CaSF6 (C2/m)

This crystal was built from SrTeF6 (C2/m) by replacing Sr by Ca, then replacing Te by S.

r2SCAN: meta-GGA DFT (VASP), gave the structure
HSE06: hybrid DFT (VASP), at the r2SCAN geometry
PBEsol: plane-wave DFT (VASP), relaxed for itself

Computing times, on virtual CPUs of a shared Intel Xeon server
Method | k-points | One run
r2SCAN (VASP) | 7×7×7 | not given
PBEsol (VASP) | 7×7×7 | not given
MS2 (GPAW) | 7×7×7 | 6.3 min on 8 CPUs
MS1 (VASP) | 7×7×7 | not given
HSE06 (VASP) | 4×4×4 | not given
HSE06+BSE (VASP) | 6×6×6 | not given
One run is the wall time to compute the 8-atom cell from scratch, at fixed geometry with those k-points, plus any analysis of its bands, orbitals and charges, which differs between methods. The time of a method with +BSE in its name includes its semilocal bands and screening, but not the run whose gap it borrows.

A machine-learned potential finds that this structure, once disturbed, distorts and gains at least 96 meV per atom. The formation energy's elemental references include the S8 molecule. Optical values are for the mean permittivity over polarisations, from direct transitions, broadened by 0.1 eV or more, and lack excitons, local fields and phonons. They have a k-mesh of their own (10×10×10), which can leave them a few per cent off. For HSE06 they come from the transitions of r2SCAN, all moved by the difference between the direct gaps, which can jump by a few tenths of an eV where that gap changes its k-point or its bands. The onset of absorption is not the band gap. In tests on known crystals, it was typically 23% too low in PBEsol and 8% too low in r2SCAN, but 9% too high with the hybrid HSE06. In tests on transparent crystals, the index at 589 nm was typically 11% too high in PBEsol and 6% too high in r2SCAN, and 3 or 4% off with the hybrid HSE06.

Band gap (eV): r2SCAN gives 4.29, HSE06 gives 5.35, PBEsol gives 3.97
Formation energy (eV/atom): r2SCAN gives −2.420, PBEsol gives −2.357
Volume per atom (Å³): r2SCAN gives 15.34, PBEsol gives 15.61
Onset of strong absorption (10 per μm), in eV: r2SCAN gives 4.41, HSE06 gives 5.46, PBEsol gives 4.08
Reflectance at 589 nm (%): r2SCAN gives 7.0, HSE06 gives 5.8, PBEsol gives 8.0
Refractive index at 589 nm: r2SCAN gives 1.72, HSE06 gives 1.63, PBEsol gives 1.79

In r2SCAN the gap is nearly direct; the valence edge is mainly F p and S s; the conduction edge is mainly S p and F p. Local-orbital LDA in the program SIESTA has no result, as its relaxation didn't settle in 14 steps. Excitons were added by the Bethe-Salpeter equation (HSE06+BSE, in VASP), on PBEsol bands moved rigidly to the gap of HSE06. In tests, such excitons' binding energies lay up to 35% above those of published calculations. The ions are held still. In a polar crystal their screening weakens the real binding, at times severalfold if it is well under 1 eV. The equation's k-mesh and limited bands can put its refractive index 5% off, or 10% near the absorption edge. HSE06's gap is often 1 to 3 eV too narrow in a wide-gap crystal, and about 1 eV in a thin film, which puts the excitons too low by as much, and an index up to 15% too high. In HSE06+BSE, the lowest direct exciton's binding energy is 1.70 eV, the lowest bright exciton's energy is 3.69 eV, the onset of strong absorption is 3.55 eV and the mean refractive index at 589 nm is 1.74. The binding energy counts from the smallest direct gap, and that exciton is bright.

At 0 K, the machine-learned potential PET-MAD-S 1.6 finds it unstable, with imaginary vibration at the zone centre (down to 146i cm⁻¹).

Monoclinic, C2/m (No. 12), with a = 9.329 Å, b = 5.817 Å, c = 5.458 Å, β = 124.0°
F 4i (0.277, 0, 0.411), 8j (0.437, 0.224, 0.217)
Ca 2a (0, 0, 0)
S 2d (0, 1/2, 1/2)